Relaxed structures: BN

Films of BN with (11-20) faces were cut to different thicknesses. Each has the bulk's composition, and bare surfaces. The in-plane lattice was held at the bulk's, and all atoms relaxed.

The (11-20) surface of BN (P63mc), 3.8 Å film, relaxed in LDA (VASP):
12
Lattice="4.1808 0 0 0 4.3767 0 0 0 15.5638" pbc="T T F"
N 3.58 0.687 6.533
N 1.489 3.69 6.533
B 2.187 0.571 6.685
B 0.097 3.806 6.685
N 1.546 1.47 7.782
B 4.166 1.467 7.782
B 2.075 2.91 7.782
N 3.637 2.907 7.782
B 2.187 0.571 8.879
B 0.097 3.806 8.879
N 3.58 0.687 9.031
N 1.489 3.69 9.031

The (11-20) surface of BN (P63mc), 5.1 Å film, relaxed in LDA (VASP):
16
Lattice="4.1808 0 0 0 4.3767 0 0 0 16.8457" pbc="T T F"
N 3.579 0.674 6.581
N 1.489 3.703 6.581
B 2.185 0.577 6.742
B 0.095 3.8 6.742
B 0.002 1.476 7.714
N 1.55 1.476 7.742
B 2.092 2.901 7.714
N 3.641 2.901 7.742
B 2.092 0.712 9.132
N 3.641 0.713 9.104
B 0.002 3.664 9.132
N 1.55 3.664 9.104
B 0.095 1.612 10.104
B 2.185 2.765 10.104
N 1.489 1.514 10.265
N 3.579 2.862 10.265

The (11-20) surface of BN (P63mc), 6.4 Å film, relaxed in LDA (VASP):
20
Lattice="4.1808 0 0 0 4.3767 0 0 0 18.1276" pbc="T T F"
N 3.579 0.678 6.579
N 1.488 3.699 6.579
B 2.188 0.574 6.738
B 0.097 3.803 6.738
N 1.554 1.473 7.77
B 4.174 1.465 7.754
B 2.084 2.912 7.754
N 3.644 2.904 7.77
B 2.096 0.725 9.064
N 3.659 0.74 9.064
N 1.569 3.637 9.064
B 0.005 3.651 9.064
N 1.554 1.473 10.358
B 4.174 1.465 10.374
B 2.084 2.912 10.374
N 3.644 2.904 10.358
B 2.188 0.574 11.39
B 0.097 3.803 11.39
N 3.579 0.678 11.549
N 1.488 3.699 11.549

The (11-20) surface of BN (P63mc), 7.7 Å film, relaxed in LDA (VASP):
24
Lattice="4.1808 0 0 0 4.3767 0 0 0 19.4095" pbc="T T F"
N 3.579 0.677 6.594
N 1.489 3.7 6.594
B 2.187 0.576 6.75
B 0.097 3.801 6.75
N 1.554 1.474 7.773
B 4.177 1.468 7.758
B 2.086 2.909 7.758
N 3.644 2.903 7.773
B 2.093 0.727 9.084
N 3.656 0.732 9.08
B 0.003 3.65 9.084
N 1.566 3.644 9.08
B 0.003 1.461 10.326
N 1.566 1.456 10.329
B 2.093 2.915 10.326
N 3.656 2.921 10.329
N 3.644 0.714 11.636
N 1.554 3.662 11.636
B 2.086 0.721 11.651
B 4.177 3.656 11.651
B 0.097 1.613 12.66
B 2.187 2.764 12.66
N 1.489 1.512 12.816
N 3.579 2.865 12.816
